Relaxed structures: NdRhSi3

The amount of Ge in NdRhSi3 was varied, by putting it in place of one Si atom (4-fold site) in cells of 25 and 10 atoms. In each cell the atoms and the lattice relaxed.

NdRhSi3 (I4mm), spin-polarized, relaxed in PBEsol (our DFT code):
{"group": "I4mm", "cell": {"a": 4.162, "c": 9.796}, "sites": [["Nd", "2a", 0, 0, 0.9989], ["Rh", "2a", 0, 0, 0.6534], ["Si", "2a", 0, 0, 0.4148], ["Si", "4b", 0, 0.5, 0.2636]]}

NdRhSi3 (I4mm), spin-polarized, relaxed in r2SCAN (VASP):
{"group": "I4mm", "cell": {"a": 4.207, "c": 9.844}, "sites": [["Nd", "2a", 0, 0, 0.9993], ["Rh", "2a", 0, 0, 0.654], ["Si", "2a", 0, 0, 0.4139], ["Si", "4b", 0, 0.5, 0.2636]]}

Ge substituting for Si (4-fold site) in NdRhSi3 (I4mm), 16.7% Ge, spin-polarized, relaxed in PBEsol (our DFT code):
10
Lattice="-2.0868 -2.1094 -4.9031 2.0868 2.1094 -4.9031 4.1796 -4.2248 0" pbc="T T T"
Nd 4.181 -4.221 -9.796
Si 2.053 -2.109 -8.979
Rh 0 -0.041 -6.4
Nd 2.088 -2.116 -4.893
Si 0.037 -0.003 -4.076
Ge 2.091 -4.223 -2.592
Si 0.002 -2.111 -2.581
Si 4.178 -2.114 -2.583
Si 2.088 -0.002 -2.581
Rh 2.09 -2.071 -1.497

Ge substituting for Si (4-fold site) in NdRhSi3 (I4mm), 16.7% Ge, spin-polarized, relaxed in r2SCAN (VASP):
10
Lattice="-2.1097 -2.1323 -4.9287 2.1097 2.1323 -4.9287 4.2218 -4.267 0" pbc="T T T"
Si 2.073 -2.129 -9.02
Rh 0 -0.043 -6.438
Nd 2.114 -6.393 -4.921
Nd 2.109 -2.14 -4.921
Si 0.038 -0.004 -4.091
Ge 2.111 -4.266 -2.605
Si 0.001 -2.133 -2.593
Si 4.221 -2.134 -2.595
Si 2.11 -0.001 -2.596
Rh 2.111 -2.09 -1.51
